Orthorhombic TaNb2AsBi2 from first principles

TaNb2AsBi2 was derived from TaNb2AsP2 (Imm2; itself made from NbP by substitution) by replacing P by Bi.

Method
We optimised the atoms and lattice with plane-wave r2SCAN in our DFT code, keeping the symmetry. For comparison we relaxed it with the hybrid HSE06 (our DFT code) and PBEsol (our DFT code).

Computing times, on virtual CPUs of a shared AMD EPYC server
Method | k-points | One run
r2SCAN (our DFT code) | 7×7×7 | 2.4 min on 2 CPUs
r2SCAN (VASP) | 7×7×7 | not given
PBEsol (our DFT code) | 7×7×7 | 2.4 min on 1 CPU
rSCAN (VASP) | 7×7×7 | not given
HSE06 (our DFT code) | 4×4×4 | 96 s on 4 CPUs
r2SCAN0 (our DFT code) | 4×4×4 | 2.1 min on 6 CPUs
One run is the wall time to compute the 12-atom cell from scratch, at fixed geometry with those k-points, plus any analysis of its bands, orbitals and charges, which differs between methods. Semilocal runs correct the energies, forces and stresses of HSE06 (our DFT code) and r2SCAN0 (our DFT code) for a coarse k-mesh, and a single run's time leaves them out.

Structure
data_TaNb2AsBi2
_symmetry_space_group_name_H-M 'Imm2'
_symmetry_Int_Tables_number 44
_cell_length_a 3.666
_cell_length_b 3.667
_cell_length_c 37.875
_cell_angle_alpha 90
_cell_angle_beta 90
_cell_angle_gamma 90
loop_
_atom_site_label
_atom_site_fract_x
_atom_site_fract_y
_atom_site_fract_z
Bi1 0 0 0.6876
Bi2 0 0.5 0.2755
Bi3 0 0 0.3634
Bi4 0.5 0 0.4514
As1 0 0 0.0321
As2 0.5 0 0.1067
Nb1 0 0.5 0.0831
Nb2 0 0 0.8333
Nb3 0.5 0 0.2452
Nb4 0 0 0.5101
Ta1 0 0 0.1558
Ta2 0 0.5 0.421

Properties
Formation energy (eV/atom): r2SCAN gives 0.051, HSE06 gives −0.013, PBEsol gives 0.048
Volume per atom (Å³): r2SCAN gives 21.22, HSE06 gives 20.80, PBEsol gives 20.71
Bulk modulus (GPa): PBEsol gives 137
Shear modulus (GPa): PBEsol gives 55
Debye temperature from elasticity (K): PBEsol gives 266
Highest TO phonon at Γ (cm⁻¹): r2SCAN gives 241, PBEsol gives 241

It has no band gap in r2SCAN. It has none in HSE06 either.

Stability
At 0 K, r2SCAN finds no imaginary vibration at the zone centre. In r2SCAN it is unstable against its elements.